Relaxed structures: AuCuSn2

The amount of In in AuCuSn2 was varied, by putting it in place of one Sn atom (site 1 of 6) in cells of 36 and 12 atoms. In each cell the atoms and the lattice relaxed.

AuCuSn2 (P3m1), relaxed in r2SCAN (VASP):
{"group": "P3m1", "cell": {"a": 4.257, "c": 15.869}, "sites": [["Au", "1a", 0, 0, 0.0094], ["Au", "1a", 0, 0, 0.4959], ["Au", "1a", 0, 0, 0.8278], ["Cu", "1a", 0, 0, 0.1752], ["Cu", "1a", 0, 0, 0.3294], ["Cu", "1a", 0, 0, 0.6622], ["Sn", "1b", "1/3", "2/3", 0.0989], ["Sn", "1b", "1/3", "2/3", 0.4054], ["Sn", "1b", "1/3", "2/3", 0.7383], ["Sn", "1c", "2/3", "1/3", 0.2522], ["Sn", "1c", "2/3", "1/3", 0.5866], ["Sn", "1c", "2/3", "1/3", 0.9187]]}

In substituting for Sn (site 1 of 6) in AuCuSn2 (P3m1), 5.56% In, relaxed in r2SCAN (VASP):
{"group": "P31m", "cell": {"a": 7.353, "c": 15.913}, "sites": [["Au", "3c", 0, 0.3329, 0.8278], ["Au", "3c", 0, 0.3352, 0.4959], ["Au", "3c", 0, 0.3358, 0.0095], ["Cu", "3c", 0, 0.3329, 0.6621], ["Cu", "3c", 0, 0.3359, 0.1752], ["Cu", "3c", 0, 0.3361, 0.3294], ["In", "1a", 0, 0, 0.2528], ["Sn", "1a", 0, 0, 0.5854], ["Sn", "1a", 0, 0, 0.9199], ["Sn", "2b", "1/3", "2/3", 0.2523], ["Sn", "2b", "1/3", "2/3", 0.5863], ["Sn", "2b", "1/3", "2/3", 0.9185], ["Sn", "3c", 0, "2/3", 0.7382], ["Sn", "3c", 0, 0.669, 0.4046], ["Sn", "3c", 0, 0.6692, 0.0998]]}

In substituting for Sn (site 1 of 6) in AuCuSn2 (P3m1), 5.56% In, relaxed in PBEsol (GPAW):
{"group": "P31m", "cell": {"a": 7.3, "c": 15.838}, "sites": [["Au", "3c", 0, 0.3327, 0.828], ["Au", "3c", 0, 0.3349, 0.4958], ["Au", "3c", 0, 0.3358, 0.0094], ["Cu", "3c", 0, 0.333, 0.6622], ["Cu", "3c", 0, 0.3355, 0.3293], ["Cu", "3c", 0, 0.3355, 0.1753], ["In", "1a", 0, 0, 0.2528], ["Sn", "1a", 0, 0, 0.5852], ["Sn", "1a", 0, 0, 0.92], ["Sn", "2b", "1/3", "2/3", 0.2524], ["Sn", "2b", "1/3", "2/3", 0.5859], ["Sn", "2b", "1/3", "2/3", 0.9184], ["Sn", "3c", 0, 0.6666, 0.7384], ["Sn", "3c", 0, 0.6685, 0.4047], ["Sn", "3c", 0, 0.669, 0.0998]]}

In substituting for Sn (site 1 of 6) in AuCuSn2 (P3m1), 5.56% In, relaxed in PBE (SIESTA):
{"group": "P31m", "cell": {"a": 7.449, "c": 16.119}, "sites": [["Au", "3c", 0, 0.3326, 0.8279], ["Au", "3c", 0, 0.3353, 0.4957], ["Au", "3c", 0, 0.336, 0.0096], ["Cu", "3c", 0, 0.3329, 0.662], ["Cu", "3c", 0, 0.3356, 0.1756], ["Cu", "3c", 0, 0.3358, 0.3294], ["In", "1a", 0, 0, 0.2529], ["Sn", "1a", 0, 0, 0.5848], ["Sn", "1a", 0, 0, 0.9203], ["Sn", "2b", "1/3", "2/3", 0.2525], ["Sn", "2b", "1/3", "2/3", 0.5859], ["Sn", "2b", "1/3", "2/3", 0.9183], ["Sn", "3c", 0, 0.6666, 0.7382], ["Sn", "3c", 0, 0.6689, 0.4049], ["Sn", "3c", 0, 0.6692, 0.0996]]}

In substituting for Sn (site 1 of 6) in AuCuSn2 (P3m1), 16.7% In, relaxed in r2SCAN (VASP):
12
Lattice="4.236 0 0 -2.118 3.6685 0 0 0 15.9087" pbc="T T T"
Au 0 0 0.156
Sn 0 2.446 1.626
Cu 0 0 2.787
In 2.118 1.223 4.012
Cu 0 0 5.24
Sn 0 2.446 6.411
Au 0 0 7.886
Sn 2.118 1.223 9.319
Cu 0 0 10.531
Sn 0 2.446 11.735
Au 0 0 13.168
Sn 2.118 1.223 14.627

In substituting for Sn (site 1 of 6) in AuCuSn2 (P3m1), 16.7% In, relaxed in PBEsol (GPAW):
12
Lattice="4.2049 0 0 -2.1025 3.6416 0 0 0 15.8404" pbc="T T T"
Au 0 0 0.153
Sn 0 2.428 1.615
Cu 0 0 2.778
In 2.102 1.214 3.996
Cu 0 0 5.216
Sn 0 2.428 6.388
Au 0 0 7.852
Sn 2.102 1.214 9.276
Cu 0 0 10.485
Sn 0 2.428 11.685
Au 0 0 13.114
Sn 2.102 1.214 14.565

In substituting for Sn (site 1 of 6) in AuCuSn2 (P3m1), 16.7% In, relaxed in PBE (SIESTA):
12
Lattice="4.293 0 0 -2.1465 3.7179 0 0 0 16.137" pbc="T T T"
Au 0 0 0.159
Sn 0 2.479 1.636
Cu 0 0 2.835
In 2.147 1.239 4.075
Cu 0 0 5.313
Sn 0 2.479 6.517
Au 0 0 7.996
Sn 2.147 1.239 9.455
Cu 0 0 10.677
Sn 0 2.479 11.9
Au 0 0 13.357
Sn 2.147 1.239 14.833
